Relaxed structures: MgRu2Al3

In MgRu2Al3, one Mg atom in 9 was replaced by Ca, Cu or Pb. All runs used one cell of 54 atoms, in which the atoms and the lattice relaxed.

MgRu2Al3 (P4/mmm), relaxed in PBEsol (our DFT code):
{"group": "P4/mmm", "cell": {"a": 3.066, "c": 9.358}, "sites": [["Al", "1d", 0.5, 0.5, 0.5], ["Al", "2h", 0.5, 0.5, 0.2055], ["Mg", "1a", 0, 0, 0], ["Ru", "2g", 0, 0, 0.3393]]}

MgRu2Al3 (P4/mmm), relaxed in SG4 (VASP):
{"group": "P4/mmm", "cell": {"a": 3.067, "c": 9.351}, "sites": [["Al", "1d", 0.5, 0.5, 0.5], ["Al", "2h", 0.5, 0.5, 0.2051], ["Mg", "1a", 0, 0, 0], ["Ru", "2g", 0, 0, 0.3394]]}

MgRu2Al3 (P4/mmm), relaxed in r2SCAN+rVV10 (our DFT code):
{"group": "P4/mmm", "cell": {"a": 3.068, "c": 9.332}, "sites": [["Al", "1d", 0.5, 0.5, 0.5], ["Al", "2h", 0.5, 0.5, 0.205], ["Mg", "1a", 0, 0, 0], ["Ru", "2g", 0, 0, 0.3386]]}

MgRu2Al3 (P4/mmm), relaxed in HSE06 (our DFT code):
{"group": "P4/mmm", "cell": {"a": 3.057, "c": 9.403}, "sites": [["Al", "1d", 0.5, 0.5, 0.5], ["Al", "2h", 0.5, 0.5, 0.2078], ["Mg", "1a", 0, 0, 0], ["Ru", "2g", 0, 0, 0.3393]]}

MgRu2Al3 (P4/mmm), relaxed in HISS (our DFT code):
{"group": "P4/mmm", "cell": {"a": 3.046, "c": 9.401}, "sites": [["Al", "1d", 0.5, 0.5, 0.5], ["Al", "2h", 0.5, 0.5, 0.2093], ["Mg", "1a", 0, 0, 0], ["Ru", "2g", 0, 0, 0.3399]]}

Ca substituting for Mg in MgRu2Al3 (P4/mmm), 1 in 9, relaxed in r2SCAN (our DFT code):
{"group": "P4/mmm", "cell": {"a": 9.222, "c": 9.486}, "sites": [["Al", "1d", 0.5, 0.5, 0.5], ["Al", "2h", 0.5, 0.5, 0.2063], ["Al", "4k", 0.166, 0.166, 0.5], ["Al", "4o", 0.1647, 0.5, 0.5], ["Al", "8r", 0.1707, 0.1707, 0.2103], ["Al", "8t", 0.1683, 0.5, 0.2091], ["Ca", "1a", 0, 0, 0], ["Mg", "4j", 0.3327, 0.3327, 0], ["Mg", "4l", 0, 0.3383, 0], ["Ru", "2g", 0, 0, 0.3369], ["Ru", "8r", 0.3344, 0.3344, 0.3422], ["Ru", "8s", 0, 0.3337, 0.34]]}

Ca substituting for Mg in MgRu2Al3 (P4/mmm), 1 in 9, relaxed in PBEsol (our DFT code):
{"group": "P4/mmm", "cell": {"a": 9.201, "c": 9.477}, "sites": [["Al", "1d", 0.5, 0.5, 0.5], ["Al", "2h", 0.5, 0.5, 0.2064], ["Al", "4k", 0.1659, 0.1659, 0.5], ["Al", "4o", 0.1649, 0.5, 0.5], ["Al", "8r", 0.1704, 0.1704, 0.2098], ["Al", "8t", 0.1681, 0.5, 0.209], ["Ca", "1a", 0, 0, 0], ["Mg", "4j", 0.3328, 0.3328, 0], ["Mg", "4l", 0, 0.338, 0], ["Ru", "2g", 0, 0, 0.3372], ["Ru", "8r", 0.3344, 0.3344, 0.3425], ["Ru", "8s", 0, 0.3337, 0.3407]]}

Ca substituting for Mg in MgRu2Al3 (P4/mmm), 1 in 9, relaxed in SG4 (VASP):
{"group": "P4/mmm", "cell": {"a": 9.203, "c": 9.467}, "sites": [["Al", "1d", 0.5, 0.5, 0.5], ["Al", "2h", 0.5, 0.5, 0.2059], ["Al", "4k", 0.166, 0.166, 0.5], ["Al", "4o", 0.1649, 0.5, 0.5], ["Al", "8r", 0.1705, 0.1705, 0.2095], ["Al", "8t", 0.1681, 0.5, 0.2085], ["Ca", "1a", 0, 0, 0], ["Mg", "4j", 0.3328, 0.3328, 0], ["Mg", "4l", 0, 0.338, 0], ["Ru", "2g", 0, 0, 0.3374], ["Ru", "8r", 0.3344, 0.3344, 0.3426], ["Ru", "8s", 0, 0.3337, 0.3407]]}

Ca substituting for Mg in MgRu2Al3 (P4/mmm), 1 in 9, relaxed in r2SCAN+rVV10 (our DFT code):
{"group": "P4/mmm", "cell": {"a": 9.209, "c": 9.45}, "sites": [["Al", "1d", 0.5, 0.5, 0.5], ["Al", "2h", 0.5, 0.5, 0.2056], ["Al", "4k", 0.166, 0.166, 0.5], ["Al", "4o", 0.1648, 0.5, 0.5], ["Al", "8r", 0.1707, 0.1707, 0.2097], ["Al", "8t", 0.1683, 0.5, 0.2084], ["Ca", "1a", 0, 0, 0], ["Mg", "4j", 0.3328, 0.3328, 0], ["Mg", "4l", 0, 0.3382, 0], ["Ru", "2g", 0, 0, 0.3368], ["Ru", "8r", 0.3344, 0.3344, 0.3419], ["Ru", "8s", 0, 0.3337, 0.3398]]}

Ca substituting for Mg in MgRu2Al3 (P4/mmm), 1 in 9, relaxed in HSE06 (our DFT code):
{"group": "P4/mmm", "cell": {"a": 9.179, "c": 9.543}, "sites": [["Al", "1d", 0.5, 0.5, 0.5], ["Al", "2h", 0.5, 0.5, 0.2092], ["Al", "4k", 0.166, 0.166, 0.5], ["Al", "4o", 0.1649, 0.5, 0.5], ["Al", "8r", 0.1703, 0.1703, 0.2131], ["Al", "8t", 0.1683, 0.5, 0.2122], ["Ca", "1a", 0, 0, 0], ["Mg", "4j", 0.3326, 0.3326, 0], ["Mg", "4l", 0, 0.3386, 0], ["Ru", "2g", 0, 0, 0.3383], ["Ru", "8r", 0.3343, 0.3343, 0.3429], ["Ru", "8s", 0, 0.3337, 0.341]]}

Ca substituting for Mg in MgRu2Al3 (P4/mmm), 1 in 9, relaxed in HISS (our DFT code):
{"group": "P4/mmm", "cell": {"a": 9.146, "c": 9.524}, "sites": [["Al", "1d", 0.5, 0.5, 0.5], ["Al", "2h", 0.5, 0.5, 0.2101], ["Al", "4k", 0.166, 0.166, 0.5], ["Al", "4o", 0.1649, 0.5, 0.5], ["Al", "8r", 0.1701, 0.1701, 0.2142], ["Al", "8t", 0.1683, 0.5, 0.2131], ["Ca", "1a", 0, 0, 0], ["Mg", "4j", 0.3325, 0.3325, 0], ["Mg", "4l", 0, 0.3387, 0], ["Ru", "2g", 0, 0, 0.3388], ["Ru", "8r", 0.3343, 0.3343, 0.343], ["Ru", "8s", 0, 0.3337, 0.3413]]}

Cu substituting for Mg in MgRu2Al3 (P4/mmm), 1 in 9, relaxed in r2SCAN (our DFT code):
{"group": "P4/mmm", "cell": {"a": 9.207, "c": 9.259}, "sites": [["Al", "1d", 0.5, 0.5, 0.5], ["Al", "2h", 0.5, 0.5, 0.2035], ["Al", "4k", 0.1686, 0.1686, 0.5], ["Al", "4o", 0.168, 0.5, 0.5], ["Al", "8r", 0.1613, 0.1613, 0.2001], ["Al", "8t", 0.1655, 0.5, 0.2021], ["Cu", "1a", 0, 0, 0], ["Mg", "4j", 0.3332, 0.3332, 0], ["Mg", "4l", 0, 0.3293, 0], ["Ru", "2g", 0, 0, 0.344], ["Ru", "8r", 0.3325, 0.3325, 0.3352], ["Ru", "8s", 0, 0.3328, 0.3369]]}

Cu substituting for Mg in MgRu2Al3 (P4/mmm), 1 in 9, relaxed in PBEsol (our DFT code):
{"group": "P4/mmm", "cell": {"a": 9.189, "c": 9.253}, "sites": [["Al", "1d", 0.5, 0.5, 0.5], ["Al", "2h", 0.5, 0.5, 0.2034], ["Al", "4k", 0.1687, 0.1687, 0.5], ["Al", "4o", 0.168, 0.5, 0.5], ["Al", "8r", 0.1611, 0.1611, 0.2], ["Al", "8t", 0.1655, 0.5, 0.2021], ["Cu", "1a", 0, 0, 0], ["Mg", "4j", 0.3331, 0.3331, 0], ["Mg", "4l", 0, 0.3293, 0], ["Ru", "2g", 0, 0, 0.3449], ["Ru", "8r", 0.3324, 0.3324, 0.3357], ["Ru", "8s", 0, 0.3328, 0.3374]]}

Cu substituting for Mg in MgRu2Al3 (P4/mmm), 1 in 9, relaxed in SG4 (VASP):
{"group": "P4/mmm", "cell": {"a": 9.19, "c": 9.246}, "sites": [["Al", "1d", 0.5, 0.5, 0.5], ["Al", "2h", 0.5, 0.5, 0.203], ["Al", "4k", 0.1686, 0.1686, 0.5], ["Al", "4o", 0.1679, 0.5, 0.5], ["Al", "8r", 0.1613, 0.1613, 0.1996], ["Al", "8t", 0.1655, 0.5, 0.2018], ["Cu", "1a", 0, 0, 0], ["Mg", "4j", 0.3331, 0.3331, 0], ["Mg", "4l", 0, 0.3294, 0], ["Ru", "2g", 0, 0, 0.3447], ["Ru", "8r", 0.3324, 0.3324, 0.3358], ["Ru", "8s", 0, 0.3328, 0.3375]]}

Cu substituting for Mg in MgRu2Al3 (P4/mmm), 1 in 9, relaxed in r2SCAN+rVV10 (our DFT code):
{"group": "P4/mmm", "cell": {"a": 9.192, "c": 9.229}, "sites": [["Al", "1d", 0.5, 0.5, 0.5], ["Al", "2h", 0.5, 0.5, 0.203], ["Al", "4k", 0.1686, 0.1686, 0.5], ["Al", "4o", 0.168, 0.5, 0.5], ["Al", "8r", 0.1613, 0.1613, 0.1995], ["Al", "8t", 0.1655, 0.5, 0.2016], ["Cu", "1a", 0, 0, 0], ["Mg", "4j", 0.3332, 0.3332, 0], ["Mg", "4l", 0, 0.3295, 0], ["Ru", "2g", 0, 0, 0.3438], ["Ru", "8r", 0.3324, 0.3324, 0.3351], ["Ru", "8s", 0, 0.3328, 0.3368]]}

Cu substituting for Mg in MgRu2Al3 (P4/mmm), 1 in 9, relaxed in HSE06 (our DFT code):
{"group": "P4/mmm", "cell": {"a": 9.164, "c": 9.323}, "sites": [["Al", "1d", 0.5, 0.5, 0.5], ["Al", "2h", 0.5, 0.5, 0.2067], ["Al", "4k", 0.1682, 0.1682, 0.5], ["Al", "4o", 0.1678, 0.5, 0.5], ["Al", "8r", 0.1624, 0.1624, 0.2038], ["Al", "8t", 0.1657, 0.5, 0.2052], ["Cu", "1a", 0, 0, 0], ["Mg", "4j", 0.3333, 0.3333, 0], ["Mg", "4l", 0, 0.3288, 0], ["Ru", "2g", 0, 0, 0.3436], ["Ru", "8r", 0.3326, 0.3326, 0.3367], ["Ru", "8s", 0, 0.3329, 0.338]]}

Cu substituting for Mg in MgRu2Al3 (P4/mmm), 1 in 9, relaxed in HISS (our DFT code):
{"group": "P4/mmm", "cell": {"a": 9.131, "c": 9.303}, "sites": [["Al", "1d", 0.5, 0.5, 0.5], ["Al", "2h", 0.5, 0.5, 0.2079], ["Al", "4k", 0.1679, 0.1679, 0.5], ["Al", "4o", 0.1677, 0.5, 0.5], ["Al", "8r", 0.1628, 0.1628, 0.2049], ["Al", "8t", 0.1657, 0.5, 0.2062], ["Cu", "1a", 0, 0, 0], ["Mg", "4j", 0.3335, 0.3335, 0], ["Mg", "4l", 0, 0.3287, 0], ["Ru", "2g", 0, 0, 0.343], ["Ru", "8r", 0.3327, 0.3327, 0.3371], ["Ru", "8s", 0, 0.333, 0.3382]]}

Pb substituting for Mg in MgRu2Al3 (P4/mmm), 1 in 9, relaxed in r2SCAN (our DFT code):
{"group": "P4/mmm", "cell": {"a": 9.225, "c": 9.455}, "sites": [["Al", "1d", 0.5, 0.5, 0.5], ["Al", "2h", 0.5, 0.5, 0.2055], ["Al", "4k", 0.1682, 0.1682, 0.5], ["Al", "4o", 0.1672, 0.5, 0.5], ["Al", "8r", 0.1692, 0.1692, 0.212], ["Al", "8t", 0.167, 0.5, 0.2068], ["Mg", "4j", 0.3342, 0.3342, 0], ["Mg", "4l", 0, 0.3356, 0], ["Pb", "1a", 0, 0, 0], ["Ru", "2g", 0, 0, 0.344], ["Ru", "8r", 0.3344, 0.3344, 0.3404], ["Ru", "8s", 0, 0.3335, 0.3397]]}

Pb substituting for Mg in MgRu2Al3 (P4/mmm), 1 in 9, relaxed in PBEsol (our DFT code):
{"group": "P4/mmm", "cell": {"a": 9.205, "c": 9.46}, "sites": [["Al", "1d", 0.5, 0.5, 0.5], ["Al", "2h", 0.5, 0.5, 0.2057], ["Al", "4k", 0.1683, 0.1683, 0.5], ["Al", "4o", 0.1672, 0.5, 0.5], ["Al", "8r", 0.1691, 0.1691, 0.2122], ["Al", "8t", 0.167, 0.5, 0.2072], ["Mg", "4j", 0.3341, 0.3341, 0], ["Mg", "4l", 0, 0.3359, 0], ["Pb", "1a", 0, 0, 0], ["Ru", "2g", 0, 0, 0.3446], ["Ru", "8r", 0.3344, 0.3344, 0.341], ["Ru", "8s", 0, 0.3336, 0.3405]]}

Pb substituting for Mg in MgRu2Al3 (P4/mmm), 1 in 9, relaxed in SG4 (VASP):
{"group": "P4/mmm", "cell": {"a": 9.209, "c": 9.436}, "sites": [["Al", "1d", 0.5, 0.5, 0.5], ["Al", "2h", 0.5, 0.5, 0.2049], ["Al", "4k", 0.1682, 0.1682, 0.5], ["Al", "4o", 0.1672, 0.5, 0.5], ["Al", "8r", 0.1691, 0.1691, 0.2113], ["Al", "8t", 0.167, 0.5, 0.2063], ["Mg", "4j", 0.3341, 0.3341, 0], ["Mg", "4l", 0, 0.3358, 0], ["Pb", "1a", 0, 0, 0], ["Ru", "2g", 0, 0, 0.3443], ["Ru", "8r", 0.3344, 0.3344, 0.3409], ["Ru", "8s", 0, 0.3336, 0.3404]]}

Pb substituting for Mg in MgRu2Al3 (P4/mmm), 1 in 9, relaxed in r2SCAN+rVV10 (our DFT code):
{"group": "P4/mmm", "cell": {"a": 9.21, "c": 9.419}, "sites": [["Al", "1d", 0.5, 0.5, 0.5], ["Al", "2h", 0.5, 0.5, 0.2048], ["Al", "4k", 0.1682, 0.1682, 0.5], ["Al", "4o", 0.1673, 0.5, 0.5], ["Al", "8r", 0.1693, 0.1693, 0.2113], ["Al", "8t", 0.1671, 0.5, 0.2061], ["Mg", "4j", 0.3343, 0.3343, 0], ["Mg", "4l", 0, 0.3355, 0], ["Pb", "1a", 0, 0, 0], ["Ru", "2g", 0, 0, 0.3437], ["Ru", "8r", 0.3344, 0.3344, 0.3403], ["Ru", "8s", 0, 0.3335, 0.3396]]}

Pb substituting for Mg in MgRu2Al3 (P4/mmm), 1 in 9, relaxed in HSE06 (our DFT code):
{"group": "P4/mmm", "cell": {"a": 9.185, "c": 9.499}, "sites": [["Al", "1d", 0.5, 0.5, 0.5], ["Al", "2h", 0.5, 0.5, 0.2084], ["Al", "4k", 0.1681, 0.1681, 0.5], ["Al", "4o", 0.1673, 0.5, 0.5], ["Al", "8r", 0.1691, 0.1691, 0.2146], ["Al", "8t", 0.167, 0.5, 0.2096], ["Mg", "4j", 0.3347, 0.3347, 0], ["Mg", "4l", 0, 0.3359, 0], ["Pb", "1a", 0, 0, 0], ["Ru", "2g", 0, 0, 0.3445], ["Ru", "8r", 0.3343, 0.3343, 0.3411], ["Ru", "8s", 0, 0.3335, 0.3406]]}

Pb substituting for Mg in MgRu2Al3 (P4/mmm), 1 in 9, relaxed in HISS (our DFT code):
{"group": "P4/mmm", "cell": {"a": 9.151, "c": 9.477}, "sites": [["Al", "1d", 0.5, 0.5, 0.5], ["Al", "2h", 0.5, 0.5, 0.2095], ["Al", "4k", 0.168, 0.168, 0.5], ["Al", "4o", 0.1673, 0.5, 0.5], ["Al", "8r", 0.1691, 0.1691, 0.2155], ["Al", "8t", 0.167, 0.5, 0.2105], ["Mg", "4j", 0.3349, 0.3349, 0], ["Mg", "4l", 0, 0.336, 0], ["Pb", "1a", 0, 0, 0], ["Ru", "2g", 0, 0, 0.3444], ["Ru", "8r", 0.3342, 0.3342, 0.3412], ["Ru", "8s", 0, 0.3334, 0.3407]]}
